Relaxed structures: SiTe

The crystal structure of SiTe was changed from Cmc21 to P21 or wurtzite. The composition was held, and the atoms and the lattice relaxed within each structure's symmetry.

SiTe (Cmc21), started as Cmc21, relaxed in r2SCAN+rVV10 (VASP):
{"group": "Cmc2_1", "cell": {"a": 3.842, "b": 14.714, "c": 4.066}, "sites": [["Si", "4a", 0, 0.0413, 0.0021], ["Te", "4a", 0, 0.3497, 0.6073]]}

SiTe (Cmc21), started as Cmc21, relaxed in rev-vdW-DF2 (VASP):
{"group": "Cmc2_1", "cell": {"a": 3.882, "b": 14.278, "c": 4.072}, "sites": [["Si", "4a", 0, 0.0427, 0.5104], ["Te", "4a", 0, 0.3455, 0.8802]]}

SiTe (Cmc21), started as Cmc21, relaxed in BEEF-vdW (VASP):
{"group": "Cmc2_1", "cell": {"a": 3.878, "b": 15.259, "c": 4.108}, "sites": [["Si", "4a", 0, 0.04, 0.4919], ["Te", "4a", 0, 0.353, 0.8987]]}

SiTe (Cmc21), started as Cmc21, relaxed in LDA (GPAW):
{"group": "Cmc2_1", "cell": {"a": 3.832, "b": 13.689, "c": 4.022}, "sites": [["Si", "4a", 0, 0.0438, 0.9823], ["Te", "4a", 0, 0.3426, 0.6271]]}

SiTe (Cmc21), started as Cmc21, relaxed in vdW-DF (SIESTA):
{"group": "Cmc2_1", "cell": {"a": 3.945, "b": 15.46, "c": 4.162}, "sites": [["Si", "4a", 0, 0.0402, 0.4862], ["Te", "4a", 0, 0.3523, 0.9044]]}

SiTe (P63mc), unstable to distortion according to a learned potential, relaxed in r2SCAN+rVV10 (VASP):
{"group": "P6_3mc", "cell": {"a": 4.926, "c": 5.908}, "sites": [["Si", "2b", "1/3", "2/3", 0.9622], ["Te", "2b", "1/3", "2/3", 0.4138]]}

SiTe (P63mc), unstable to distortion according to a learned potential, relaxed in rev-vdW-DF2 (VASP):
{"group": "P6_3mc", "cell": {"a": 4.954, "c": 5.984}, "sites": [["Si", "2b", "1/3", "2/3", 0.9619], ["Te", "2b", "1/3", "2/3", 0.4141]]}

SiTe (P63mc), unstable to distortion according to a learned potential, relaxed in BEEF-vdW (VASP):
{"group": "P6_3mc", "cell": {"a": 5.009, "c": 6.119}, "sites": [["Si", "2b", "1/3", "2/3", 0.9681], ["Te", "2b", "1/3", "2/3", 0.4079]]}

SiTe (P63mc), unstable to distortion according to a learned potential, relaxed in LDA (GPAW):
{"group": "P6_3mc", "cell": {"a": 4.831, "c": 5.767}, "sites": [["Si", "2b", "1/3", "2/3", 0.9561], ["Te", "2b", "1/3", "2/3", 0.4199]]}

SiTe (P63mc), unstable to distortion according to a learned potential, relaxed in vdW-DF (SIESTA):
{"group": "P6_3mc", "cell": {"a": 5.116, "c": 6.277}, "sites": [["Si", "2b", "1/3", "2/3", 0.969], ["Te", "2b", "1/3", "2/3", 0.407]]}
